Relaxed structures: MnCu2TeO6

Biaxial strain was applied to MnCu2TeO6 in the (0001) plane. Positive strain is tensile. The atoms and the rest of the lattice relaxed, so that the only stress is the imposed one.

MnCu2TeO6 (R3), -0.75% biaxial strain in the (0001) plane, spin-polarized, relaxed in PBEsol (VASP) (doubtful: the result may have an error that comes from the set-up or the analysis):
{"group": "R3", "cell": {"a": 5.148, "c": 13.428}, "sites": [["Cu", "3a", 0, 0, 0.033], ["Cu", "3a", 0, 0, 0.5445], ["Mn", "3a", 0, 0, 0.8048], ["O", "9b", 0.0167, 0.3811, 0.5596], ["O", "9b", 0.0401, 0.7035, 0.3945], ["Te", "3a", 0, 0, 0.3064]]}

MnCu2TeO6 (R3), +1.5% biaxial strain in the (0001) plane, other dimensions held, spin-polarized, relaxed in PBEsol (VASP) (doubtful):
{"group": "R3", "cell": {"a": 5.265, "c": 13.433}, "sites": [["Cu", "3a", 0, 0, 0.4513], ["Cu", "3a", 0, 0, 0.9926], ["Mn", "3a", 0, 0, 0.1956], ["O", "9b", 0.001, 0.2826, 0.105], ["O", "9b", 0.0073, 0.6445, 0.9359], ["Te", "3a", 0, 0, 0.6867]]}
